Relaxed structures: Hf4NbMoN6

In Hf4NbMoN6, every Mo atom was replaced by Cr or W. Each began in the structure of Hf4NbMoN6, and the atoms and the lattice relaxed within its symmetry.

Hf4NbMoN6 (Amm2), relaxed in PBEsol:
{"group": "Amm2", "cell": {"a": 5.461, "b": 9.142, "c": 5.267}, "sites": [["Hf", "4d", 0, 0.166, 0.1667], ["Hf", "4e", 0.5, 0.1643, 0.8317], ["Mo", "2a", 0, 0, 0.6641], ["N", "4c", 0.2488, 0, 0.9986], ["N", "8f", 0.2491, 0.1643, 0.5003], ["Nb", "2b", 0.5, 0, 0.3407]]}

Hf4NbMoN6 (Amm2), relaxed in HSE06:
{"group": "Amm2", "cell": {"a": 5.476, "b": 9.205, "c": 5.286}, "sites": [["Hf", "4d", 0, 0.1655, 0.1659], ["Hf", "4e", 0.5, 0.1616, 0.8303], ["Mo", "2a", 0, 0, 0.6623], ["N", "4c", 0.2494, 0, 0.0003], ["N", "8f", 0.2502, 0.166, 0.4985], ["Nb", "2b", 0.5, 0, 0.3505]]}

Hf4NbCrN6 (Amm2), spin-polarized, relaxed in PBEsol (doubtful: two programs disagree under PBEsol):
{"group": "Amm2", "cell": {"a": 5.363, "b": 9.133, "c": 5.38}, "sites": [["Cr", "2a", 0, 0, 0.3884], ["Hf", "4d", 0, 0.1652, 0.8369], ["Hf", "4e", 0.5, 0.1624, 0.1639], ["N", "4c", 0.2536, 0, 0.9848], ["N", "8f", 0.2486, 0.1657, 0.4974], ["Nb", "2b", 0.5, 0, 0.651]]}

Hf4NbCrN6 (Amm2), spin-polarized, relaxed in HSE06:
{"group": "Amm2", "cell": {"a": 5.408, "b": 9.213, "c": 5.412}, "sites": [["Cr", "2a", 0, 0, 0.3824], ["Hf", "4d", 0, 0.1661, 0.8371], ["Hf", "4e", 0.5, 0.1614, 0.1658], ["N", "4c", 0.2526, 0, 0.9806], ["N", "8f", 0.2483, 0.168, 0.4998], ["Nb", "2b", 0.5, 0, 0.6514]]}

Hf4NbWN6 (Amm2), relaxed in PBEsol:
{"group": "Amm2", "cell": {"a": 5.474, "b": 9.126, "c": 5.261}, "sites": [["Hf", "4d", 0, 0.1658, 0.1672], ["Hf", "4e", 0.5, 0.1659, 0.8332], ["N", "4c", 0.2474, 0, 0.9941], ["N", "8f", 0.2477, 0.1624, 0.5026], ["Nb", "2b", 0.5, 0, 0.3367], ["W", "2a", 0, 0, 0.6638]]}

Hf4NbWN6 (Amm2), relaxed in HSE06:
{"group": "Amm2", "cell": {"a": 5.488, "b": 9.188, "c": 5.277}, "sites": [["Hf", "4d", 0, 0.1649, 0.1666], ["Hf", "4e", 0.5, 0.1629, 0.8319], ["N", "4c", 0.2477, 0, 0.9947], ["N", "8f", 0.2484, 0.1639, 0.5014], ["Nb", "2b", 0.5, 0, 0.3475], ["W", "2a", 0, 0, 0.6602]]}
